Crystal record: Sc3PS2 (Immm)

This crystal was derived from Sc3AsS2 (Immm) by replacing As by P.

Structure relaxed by r2SCAN in the program VASP. Also run on that structure: BEEF-vdW (VASP). Relaxed separately: PBEsol (VASP) and the machine-learned potential PET-OMat-S.

Computing times, on virtual CPUs of a shared Intel Xeon server
Method | k-points | One run
r2SCAN (VASP) | 10×10×10 | not given
r2SCAN (GPAW) | 10×10×10 | 27 min on 8 CPUs
PBEsol (VASP) | 10×10×10 | not given
BEEF-vdW (VASP) | 10×10×10 | not given
PET-OMat-S | n/a | under 1 s on 1 CPU
One run is the wall time to compute the 6-atom cell from scratch, at fixed geometry with those k-points, plus any analysis of its bands, orbitals and charges, which differs between methods.

The formation energy's elemental references include orthorhombic P and the S8 molecule. BEEF-vdW is a GGA with nonlocal correlation for dispersion forces, fitted with surface chemistry in mind. The density of states is a broadened average over interpolated bands, and can be 20% or more from the value at the Fermi level itself.

Orthorhombic, Immm (No. 71), with a = 3.716 Å, b = 5.245 Å, c = 11.184 Å
S 4j (1/2, 0, 0.1682)
Sc 2a (0, 0, 0), 4i (0, 0, 0.3400)
P 2d (0, 1/2, 0)

Property | Method and value
Formation energy (eV/atom) | r2SCAN gives −2.032, PBEsol gives −1.895, PET-OMat-S gives −1.802
Volume per atom (Å³) | r2SCAN gives 18.16, PBEsol gives 17.48, PET-OMat-S gives 18.17
Bulk modulus (GPa) | PET-OMat-S gives 95
Density of states within 0.4 eV of E_F (states/eV per atom) | r2SCAN gives 0.42, PBEsol gives 0.41, BEEF-vdW gives 0.46

It has no band gap in r2SCAN, and the states at the Fermi level are mainly Sc d.

At 0 K, PET-OMat-S finds no imaginary vibration in a supercell of 48 atoms.